Relaxed structures: Ga2Al2N3As

In Ga2Al2N3As, every Al atom was replaced by B or In. Each began in the structure of Ga2Al2N3As, and the atoms and the lattice relaxed within its symmetry.

Ga2B2N3As (Cm), unstable to distortion according to a learned potential, relaxed in PBEsol:
{"group": "Cm", "cell": {"a": 11.452, "b": 3.078, "c": 5.398, "beta": 117.96}, "sites": [["As", "2a", 0.0635, 0, 0.7555], ["B", "2a", 0.2655, 0, 0.9208], ["B", "2a", 0.4875, 0, 0.8665], ["Ga", "2a", 0.2555, 0.5, 0.422], ["Ga", "2a", 0.4918, 0.5, 0.288], ["N", "2a", 0.0587, 0.5, 0.1908], ["N", "2a", 0.3041, 0.5, 0.1013], ["N", "2a", 0.3234, 0, 0.7051]]}

Ga2B2N3As (Cm), unstable to distortion according to a learned potential, relaxed in HSE06:
{"group": "Cm", "cell": {"a": 11.447, "b": 3.083, "c": 5.391, "beta": 117.93}, "sites": [["As", "2a", 0.0634, 0, 0.7553], ["B", "2a", 0.2654, 0, 0.9204], ["B", "2a", 0.4881, 0, 0.867], ["Ga", "2a", 0.2554, 0.5, 0.4225], ["Ga", "2a", 0.4915, 0.5, 0.2862], ["N", "2a", 0.0587, 0.5, 0.1916], ["N", "2a", 0.3043, 0.5, 0.1031], ["N", "2a", 0.3232, 0, 0.7039]]}

Ga2In2N3As (Cm), relaxed in r2SCAN:
{"group": "Cm", "cell": {"a": 13.176, "b": 3.452, "c": 6.307, "beta": 116.94}, "sites": [["As", "2a", 0.0675, 0, 0.7125], ["Ga", "2a", 0.0038, 0, 0.3034], ["Ga", "2a", 0.2453, 0.5, 0.4117], ["In", "2a", 0.2749, 0, 0.9626], ["In", "2a", 0.4714, 0, 0.8389], ["N", "2a", 0.0632, 0.5, 0.2307], ["N", "2a", 0.2892, 0, 0.6], ["N", "2a", 0.3346, 0.5, 0.1902]]}

Ga2In2N3As (Cm), relaxed in HSE06:
{"group": "Cm", "cell": {"a": 13.18, "b": 3.446, "c": 6.31, "beta": 117.08}, "sites": [["As", "2a", 0.0676, 0, 0.7114], ["Ga", "2a", 0.0033, 0, 0.3012], ["Ga", "2a", 0.2455, 0.5, 0.4139], ["In", "2a", 0.2748, 0, 0.9637], ["In", "2a", 0.472, 0, 0.8385], ["N", "2a", 0.0627, 0.5, 0.2288], ["N", "2a", 0.29, 0, 0.6034], ["N", "2a", 0.3341, 0.5, 0.1892]]}
